Relaxed structures: GeO2

A uniaxial stress strained GeO2 along [110]. Positive strain is tensile. The atoms and the rest of the lattice relaxed, so that the only stress is the imposed one.

GeO2 (P42/mnm), +0.8% uniaxial strain along [110], relaxed in r2SCAN (VASP):
{"group": "Cmmm", "cell": {"a": 6.248, "b": 6.292, "c": 2.87}, "sites": [["Ge", "2a", 0, 0, 0], ["Ge", "2c", 0, 0.5, 0.5], ["O", "4h", 0.1939, 0, 0.5], ["O", "4i", 0, 0.3062, 0]]}

GeO2 (P42/mnm), +0.8% uniaxial strain along [110], relaxed in PBEsol (Quantum ESPRESSO):
{"group": "Cmmm", "cell": {"a": 6.261, "b": 6.303, "c": 2.875}, "sites": [["Ge", "2a", 0, 0, 0], ["Ge", "2c", 0, 0.5, 0.5], ["O", "4h", 0.1934, 0, 0.5], ["O", "4i", 0, 0.3067, 0]]}

GeO2 (P42/mnm), +1.6% uniaxial strain along [110], relaxed in r2SCAN (VASP):
{"group": "Cmmm", "cell": {"a": 6.254, "b": 6.342, "c": 2.863}, "sites": [["Ge", "2a", 0, 0, 0], ["Ge", "2c", 0, 0.5, 0.5], ["O", "4h", 0.1935, 0, 0.5], ["O", "4i", 0, 0.3066, 0]]}

GeO2 (P42/mnm), +1.6% uniaxial strain along [110], relaxed in PBEsol (Quantum ESPRESSO):
{"group": "Cmmm", "cell": {"a": 6.269, "b": 6.353, "c": 2.867}, "sites": [["Ge", "2a", 0, 0, 0], ["Ge", "2c", 0, 0.5, 0.5], ["O", "4h", 0.193, 0, 0.5], ["O", "4i", 0, 0.3071, 0]]}

GeO2 (P42/mnm), +2.4% uniaxial strain along [110], relaxed in r2SCAN (VASP):
{"group": "Cmmm", "cell": {"a": 6.261, "b": 6.392, "c": 2.856}, "sites": [["Ge", "2a", 0, 0, 0], ["Ge", "2c", 0, 0.5, 0.5], ["O", "4h", 0.1932, 0, 0.5], ["O", "4i", 0, 0.3071, 0]]}

GeO2 (P42/mnm), +2.4% uniaxial strain along [110], relaxed in PBEsol (Quantum ESPRESSO):
{"group": "Cmmm", "cell": {"a": 6.277, "b": 6.403, "c": 2.86}, "sites": [["Ge", "2a", 0, 0, 0], ["Ge", "2c", 0, 0.5, 0.5], ["O", "4h", 0.1927, 0, 0.5], ["O", "4i", 0, 0.3077, 0]]}

GeO2 (P42/mnm), +2.4% uniaxial strain along [110], other dimensions held, relaxed in r2SCAN (VASP):
{"group": "Cmmm", "cell": {"a": 6.242, "b": 6.392, "c": 2.878}, "sites": [["Ge", "2a", 0, 0, 0], ["Ge", "2c", 0, 0.5, 0.5], ["O", "4h", 0.1932, 0, 0.5], ["O", "4i", 0, 0.3071, 0]]}

GeO2 (P42/mnm), +2.4% uniaxial strain along [110], other dimensions held, relaxed in PBEsol (Quantum ESPRESSO):
{"group": "Cmmm", "cell": {"a": 6.253, "b": 6.403, "c": 2.883}, "sites": [["Ge", "2a", 0, 0, 0], ["Ge", "2c", 0, 0.5, 0.5], ["O", "4h", 0.1928, 0, 0.5], ["O", "4i", 0, 0.3076, 0]]}
